Relaxed structures: Nb5Cu

In Nb5Cu, every Nb atom was replaced by Ti, Mo or W. Each began in the structure of Nb5Cu, and the atoms and the lattice relaxed within its symmetry.

Nb5Cu (P4/mmm), relaxed in LDA (VASP):
{"group": "P4/mmm", "cell": {"a": 3.28, "c": 9.021}, "sites": [["Cu", "1d", 0.5, 0.5, 0.5], ["Nb", "1a", 0, 0, 0], ["Nb", "2g", 0, 0, 0.348], ["Nb", "2h", 0.5, 0.5, 0.1777]]}

Nb5Cu (P4/mmm), relaxed in r2SCAN+SOC (our DFT code):
{"group": "P4/mmm", "cell": {"a": 3.327, "c": 9.194}, "sites": [["Cu", "1d", 0.5, 0.5, 0.5], ["Nb", "1a", 0, 0, 0], ["Nb", "2g", 0, 0, 0.3474], ["Nb", "2h", 0.5, 0.5, 0.1772]]}

Ti5Cu (P4/mmm), relaxed in PBEsol (our DFT code):
{"group": "P4/mmm", "cell": {"a": 2.863, "c": 11.513}, "sites": [["Cu", "1d", 0.5, 0.5, 0.5], ["Ti", "1a", 0, 0, 0], ["Ti", "2g", 0, 0, 0.3482], ["Ti", "2h", 0.5, 0.5, 0.1778]]}

Ti5Cu (P4/mmm), relaxed in LDA (VASP):
{"group": "P4/mmm", "cell": {"a": 2.822, "c": 11.388}, "sites": [["Cu", "1d", 0.5, 0.5, 0.5], ["Ti", "1a", 0, 0, 0], ["Ti", "2g", 0, 0, 0.3472], ["Ti", "2h", 0.5, 0.5, 0.1764]]}

Ti5Cu (P4/mmm), relaxed in r2SCAN+SOC (our DFT code):
{"group": "P4/mmm", "cell": {"a": 2.897, "c": 11.636}, "sites": [["Cu", "1d", 0.5, 0.5, 0.5], ["Ti", "1a", 0, 0, 0], ["Ti", "2g", 0, 0, 0.35], ["Ti", "2h", 0.5, 0.5, 0.1799]]}

Mo5Cu (P4/mmm), relaxed in r2SCAN (our DFT code):
{"group": "P4/mmm", "cell": {"a": 3.196, "c": 8.813}, "sites": [["Cu", "1d", 0.5, 0.5, 0.5], ["Mo", "1a", 0, 0, 0], ["Mo", "2g", 0, 0, 0.3462], ["Mo", "2h", 0.5, 0.5, 0.1771]]}

Mo5Cu (P4/mmm), relaxed in PBEsol (our DFT code):
{"group": "P4/mmm", "cell": {"a": 3.169, "c": 8.797}, "sites": [["Cu", "1d", 0.5, 0.5, 0.5], ["Mo", "1a", 0, 0, 0], ["Mo", "2g", 0, 0, 0.3448], ["Mo", "2h", 0.5, 0.5, 0.1762]]}

Mo5Cu (P4/mmm), relaxed in LDA (VASP):
{"group": "P4/mmm", "cell": {"a": 3.154, "c": 8.747}, "sites": [["Cu", "1d", 0.5, 0.5, 0.5], ["Mo", "1a", 0, 0, 0], ["Mo", "2g", 0, 0, 0.3454], ["Mo", "2h", 0.5, 0.5, 0.1762]]}

Mo5Cu (P4/mmm), relaxed in r2SCAN+SOC (our DFT code):
{"group": "P4/mmm", "cell": {"a": 3.196, "c": 8.816}, "sites": [["Cu", "1d", 0.5, 0.5, 0.5], ["Mo", "1a", 0, 0, 0], ["Mo", "2g", 0, 0, 0.3461], ["Mo", "2h", 0.5, 0.5, 0.1771]]}

W5Cu (P4/mmm), relaxed in LDA (VASP):
{"group": "P4/mmm", "cell": {"a": 3.177, "c": 8.813}, "sites": [["Cu", "1d", 0.5, 0.5, 0.5], ["W", "1a", 0, 0, 0], ["W", "2g", 0, 0, 0.3459], ["W", "2h", 0.5, 0.5, 0.1773]]}

W5Cu (P4/mmm), relaxed in r2SCAN+SOC (our DFT code):
{"group": "P4/mmm", "cell": {"a": 3.201, "c": 8.924}, "sites": [["Cu", "1d", 0.5, 0.5, 0.5], ["W", "1a", 0, 0, 0], ["W", "2g", 0, 0, 0.345], ["W", "2h", 0.5, 0.5, 0.1772]]}

W5Cu (P4/mmm), held on the lattice of Nb5Cu, relaxed in r2SCAN (our DFT code):
{"group": "P4/mmm", "cell": {"a": 3.328, "c": 9.191}, "sites": [["Cu", "1d", 0.5, 0.5, 0.5], ["W", "1a", 0, 0, 0], ["W", "2g", 0, 0, 0.3422], ["W", "2h", 0.5, 0.5, 0.1775]]}

W5Cu (P4/mmm), held on the lattice of Nb5Cu, relaxed in PBEsol (our DFT code):
{"group": "P4/mmm", "cell": {"a": 3.301, "c": 9.107}, "sites": [["Cu", "1d", 0.5, 0.5, 0.5], ["W", "1a", 0, 0, 0], ["W", "2g", 0, 0, 0.3425], ["W", "2h", 0.5, 0.5, 0.1774]]}

W5Cu (P4/mmm), held on the lattice of Nb5Cu, relaxed in LDA (VASP):
{"group": "P4/mmm", "cell": {"a": 3.28, "c": 9.02}, "sites": [["Cu", "1d", 0.5, 0.5, 0.5], ["W", "1a", 0, 0, 0], ["W", "2g", 0, 0, 0.3437], ["W", "2h", 0.5, 0.5, 0.1778]]}

W5Cu (P4/mmm), held on the lattice of Nb5Cu, relaxed in r2SCAN+SOC (our DFT code):
{"group": "P4/mmm", "cell": {"a": 3.327, "c": 9.195}, "sites": [["Cu", "1d", 0.5, 0.5, 0.5], ["W", "1a", 0, 0, 0], ["W", "2g", 0, 0, 0.3418], ["W", "2h", 0.5, 0.5, 0.1772]]}
